Relaxed structures: LiCuCl2

Films of LiCuCl2 with (11-20) faces were cut to different thicknesses. Each has the bulk's composition, and bare surfaces. The in-plane lattice was held at the bulk's, and all atoms relaxed.

The (11-20) surface of LiCuCl2 (P3m1), 3.9 Å film, relaxed in PBE (VASP):
8
Lattice="6.2709 0 0 0 6.7149 0 0 0 14.9384" pbc="T T F"
Cl 3.008 3.319 6.428
Cl 6.205 5.601 6.376
Li 4.003 5.284 6.993
Cu 0.894 3.703 7.156
Cu 0.894 0.345 7.783
Li 4.003 1.926 7.946
Cl 3.008 6.676 8.51
Cl 6.205 2.244 8.562

The (11-20) surface of LiCuCl2 (P3m1), 5.8 Å film, relaxed in PBE (VASP):
12
Lattice="6.2709 0 0 0 6.7149 0 0 0 16.8769" pbc="T T F"
Cl 0.013 5.725 6.316
Cl 3.056 3.324 6.447
Li 4.017 5.378 6.707
Cu 0.941 3.811 7.146
Cl 6.197 2.205 8.438
Li 3.757 2.251 8.438
Cu 0.689 6.128 8.438
Cl 3.088 6.66 8.438
Cu 0.941 3.811 9.731
Li 4.017 5.378 10.17
Cl 3.056 3.324 10.43
Cl 0.013 5.725 10.56

The (11-20) surface of LiCuCl2 (P3m1), 7.8 Å film, relaxed in PBE (VASP):
16
Lattice="6.2709 0 0 0 6.7149 0 0 0 18.8153" pbc="T T F"
Cl 0.01 5.769 6.288
Cl 3.049 3.357 6.438
Li 4.06 5.37 6.772
Cu 0.939 3.882 7.113
Li 3.8 2.25 8.337
Cl 6.23 2.281 8.404
Cu 0.765 6.218 8.374
Cl 3.095 6.686 8.445
Cu 0.765 2.861 10.442
Cl 3.095 3.328 10.37
Cl 6.23 5.638 10.411
Li 3.8 5.607 10.478
Cu 0.939 0.525 11.702
Li 4.06 2.013 12.043
Cl 3.049 0 12.378
Cl 0.01 2.411 12.528
